Crystal record: SnPt2Se6 (C2/m)

The starting structure is that of PtSe2 (P-3m1), with 1/3 of the Pt replaced by Sn in one ordered arrangement.

Structure relaxed by PBE+D3(BJ) in the program GPAW.

Computing times, on virtual CPUs of a shared server
Method | k-points | One run
PBE+D3(BJ) (GPAW) | 9×9×4 | 3.2 min on 8 CPUs
One run is the wall time to compute the 9-atom cell from scratch, at fixed geometry with those k-points, plus any analysis of its bands, orbitals and charges, which differs between methods.

The density of states is a broadened average over interpolated bands, and can be 20% or more from the value at the Fermi level itself. The orbitals' densities at the program's own Fermi level add up to more than the PBE+D3(BJ) density of states. Two such values in three are over 10% too low, and some by half.

Monoclinic, C2/m (No. 12), with a = 12.200 Å, b = 3.816 Å, c = 8.332 Å, β = 95.4°
Se 4i (0.2086, 0, 0.144), 4i (0.4703, 0, 0.225), 4i (0.1385, 0, 0.524)
Sn 2a (0, 0, 0)
Pt 4i (0.3297, 0, 0.667)

Method | Formation energy (eV/atom) | Volume per atom (Å³) | Density of states at E_F (states/eV per atom)
PBE+D3(BJ) | −0.382 | 21.45 | 0.13

It has no band gap in PBE+D3(BJ), and the states at the Fermi level are mainly Se p and Pt d.